Relaxed structures: MgSe

In MgSe, one Mg atom in 27 was replaced by Ca, Ag or Sb. All runs used one cell of 54 atoms, in which the atoms and the lattice relaxed.

Ca substituting for Mg in MgSe (F-43m), 1 in 27, relaxed in r2SCAN:
{"group": "F-43m", "cell": {"a": 17.91}, "sites": [["Ca", "4a", 0, 0, 0], ["Mg", "16e", 0.1666, 0.1666, 0.3334], ["Mg", "16e", 0.1667, 0.1667, 0.6667], ["Mg", "24f", 0, 0, 0.3333], ["Mg", "48h", 0, 0.1683, 0.1683], ["Se", "4d", 0.25, 0.25, 0.75], ["Se", "16e", 0.0833, 0.0833, 0.4167], ["Se", "16e", 0.0895, 0.0895, 0.0895], ["Se", "24g", 0.0839, 0.25, 0.25], ["Se", "48h", 0.0834, 0.0834, 0.7501]]}

Ca substituting for Mg in MgSe (F-43m), 1 in 27, relaxed in PBEsol:
{"group": "F-43m", "cell": {"a": 17.875}, "sites": [["Ca", "4a", 0, 0, 0], ["Mg", "16e", 0.1666, 0.1666, 0.3334], ["Mg", "16e", 0.1667, 0.1667, 0.6667], ["Mg", "24f", 0, 0, 0.3333], ["Mg", "48h", 0, 0.1682, 0.8318], ["Se", "4d", 0.25, 0.25, 0.75], ["Se", "16e", 0.0833, 0.0833, 0.4167], ["Se", "16e", 0.0892, 0.0892, 0.0892], ["Se", "24g", 0.084, 0.25, 0.25], ["Se", "48h", 0.0834, 0.0834, 0.7501]]}

Ag substituting for Mg in MgSe (F-43m), 1 in 27, spin-polarized, relaxed in r2SCAN:
{"group": "F-43m", "cell": {"a": 17.85}, "sites": [["Ag", "4a", 0, 0, 0], ["Mg", "16e", 0.1666, 0.1666, 0.3334], ["Mg", "16e", 0.1667, 0.1667, 0.6667], ["Mg", "24f", 0, 0, 0.3334], ["Mg", "48h", 0.0006, 0.1668, 0.8332], ["Se", "4d", 0.25, 0.25, 0.75], ["Se", "16e", 0.0833, 0.0833, 0.4167], ["Se", "16e", 0.0852, 0.0852, 0.0852], ["Se", "24g", 0.0834, 0.25, 0.25], ["Se", "48h", 0.0834, 0.0834, 0.7498]]}

Ag substituting for Mg in MgSe (F-43m), 1 in 27, spin-polarized, relaxed in PBEsol:
{"group": "F-43m", "cell": {"a": 17.811}, "sites": [["Ag", "4a", 0, 0, 0], ["Mg", "16e", 0.1666, 0.1666, 0.3334], ["Mg", "16e", 0.1667, 0.1667, 0.6667], ["Mg", "24f", 0, 0, 0.3334], ["Mg", "48h", 0.0005, 0.1665, 0.8335], ["Se", "4d", 0.25, 0.25, 0.75], ["Se", "16e", 0.0833, 0.0833, 0.4167], ["Se", "16e", 0.0842, 0.0842, 0.0842], ["Se", "24g", 0.0833, 0.25, 0.25], ["Se", "48h", 0.0834, 0.0834, 0.7498]]}

Sb substituting for Mg in MgSe (F-43m), 1 in 27, relaxed in r2SCAN:
{"group": "F-43m", "cell": {"a": 17.921}, "sites": [["Mg", "16e", 0.1666, 0.1666, 0.3334], ["Mg", "16e", 0.1667, 0.1667, 0.6667], ["Mg", "24f", 0, 0, 0.3335], ["Mg", "48h", 0.0011, 0.1688, 0.8312], ["Sb", "4a", 0, 0, 0], ["Se", "4d", 0.25, 0.25, 0.75], ["Se", "16e", 0.0833, 0.0833, 0.4167], ["Se", "16e", 0.0918, 0.0918, 0.0918], ["Se", "24g", 0.0839, 0.25, 0.25], ["Se", "48h", 0.0834, 0.0834, 0.7498]]}

Sb substituting for Mg in MgSe (F-43m), 1 in 27, relaxed in PBEsol:
{"group": "F-43m", "cell": {"a": 17.893}, "sites": [["Mg", "16e", 0.1664, 0.1664, 0.3336], ["Mg", "16e", 0.1667, 0.1667, 0.6667], ["Mg", "24f", 0, 0, 0.3337], ["Mg", "48h", 0.0015, 0.169, 0.831], ["Sb", "4a", 0, 0, 0], ["Se", "4d", 0.25, 0.25, 0.75], ["Se", "16e", 0.0833, 0.0833, 0.4167], ["Se", "16e", 0.0906, 0.0906, 0.0906], ["Se", "24g", 0.0842, 0.25, 0.25], ["Se", "48h", 0.0834, 0.0834, 0.7497]]}
